Relaxed structures: ZrO2

Hydrostatic pressure was applied to ZrO2. The atoms and the lattice relaxed at each pressure.

ZrO2 (P42/nmc), relaxed in PBEsol (GPAW):
{"group": "P4_2/nmc", "origin": 2, "cell": {"a": 3.576, "c": 5.165}, "sites": [["O", "4d", 0.25, 0.25, 0.4513], ["Zr", "2b", 0.25, 0.75, 0.75]]}

ZrO2 (P42/nmc), relaxed in optB88-vdW (VASP):
{"group": "P4_2/nmc", "origin": 2, "cell": {"a": 3.617, "c": 5.243}, "sites": [["O", "4d", 0.25, 0.25, 0.448], ["Zr", "2b", 0.25, 0.75, 0.75]]}

ZrO2 (P42/nmc), relaxed in PBE (CP2K):
{"group": "P4_2/nmc", "origin": 2, "cell": {"a": 3.63, "c": 5.282}, "sites": [["O", "4d", 0.25, 0.25, 0.4454], ["Zr", "2b", 0.25, 0.75, 0.75]]}

ZrO2 (P42/nmc), at 2.5 GPa, relaxed in PBEsol (GPAW):
{"group": "P4_2/nmc", "origin": 2, "cell": {"a": 3.564, "c": 5.134}, "sites": [["O", "4d", 0.25, 0.25, 0.4542], ["Zr", "2b", 0.25, 0.75, 0.75]]}

ZrO2 (P42/nmc), at 2.5 GPa, relaxed in r2SCAN (VASP):
{"group": "P4_2/nmc", "origin": 2, "cell": {"a": 3.591, "c": 5.192}, "sites": [["O", "4d", 0.25, 0.25, 0.4506], ["Zr", "2b", 0.25, 0.75, 0.75]]}

ZrO2 (P42/nmc), at 2.5 GPa, relaxed in PBE (CP2K):
{"group": "P4_2/nmc", "origin": 2, "cell": {"a": 3.617, "c": 5.248}, "sites": [["O", "4d", 0.25, 0.25, 0.4479], ["Zr", "2b", 0.25, 0.75, 0.75]]}

ZrO2 (P42/nmc), at 5 GPa, relaxed in PBEsol (GPAW):
{"group": "P4_2/nmc", "origin": 2, "cell": {"a": 3.553, "c": 5.105}, "sites": [["O", "4d", 0.25, 0.25, 0.457], ["Zr", "2b", 0.25, 0.75, 0.75]]}

ZrO2 (P42/nmc), at 5 GPa, relaxed in PBE (CP2K):
{"group": "P4_2/nmc", "origin": 2, "cell": {"a": 3.605, "c": 5.213}, "sites": [["O", "4d", 0.25, 0.25, 0.4507], ["Zr", "2b", 0.25, 0.75, 0.75]]}

ZrO2 (P42/nmc), at 7.5 GPa, relaxed in PBEsol (GPAW):
{"group": "P4_2/nmc", "origin": 2, "cell": {"a": 3.542, "c": 5.079}, "sites": [["O", "4d", 0.25, 0.25, 0.4597], ["Zr", "2b", 0.25, 0.75, 0.75]]}

ZrO2 (P42/nmc), at 7.5 GPa, relaxed in optB88-vdW (VASP):
{"group": "P4_2/nmc", "origin": 2, "cell": {"a": 3.581, "c": 5.147}, "sites": [["O", "4d", 0.25, 0.25, 0.4569], ["Zr", "2b", 0.25, 0.75, 0.75]]}

ZrO2 (P42/nmc), at 7.5 GPa, relaxed in r2SCAN (VASP):
{"group": "P4_2/nmc", "origin": 2, "cell": {"a": 3.569, "c": 5.133}, "sites": [["O", "4d", 0.25, 0.25, 0.4562], ["Zr", "2b", 0.25, 0.75, 0.75]]}

ZrO2 (P42/nmc), at 7.5 GPa, relaxed in PBE (CP2K):
{"group": "P4_2/nmc", "origin": 2, "cell": {"a": 3.593, "c": 5.177}, "sites": [["O", "4d", 0.25, 0.25, 0.4547], ["Zr", "2b", 0.25, 0.75, 0.75]]}
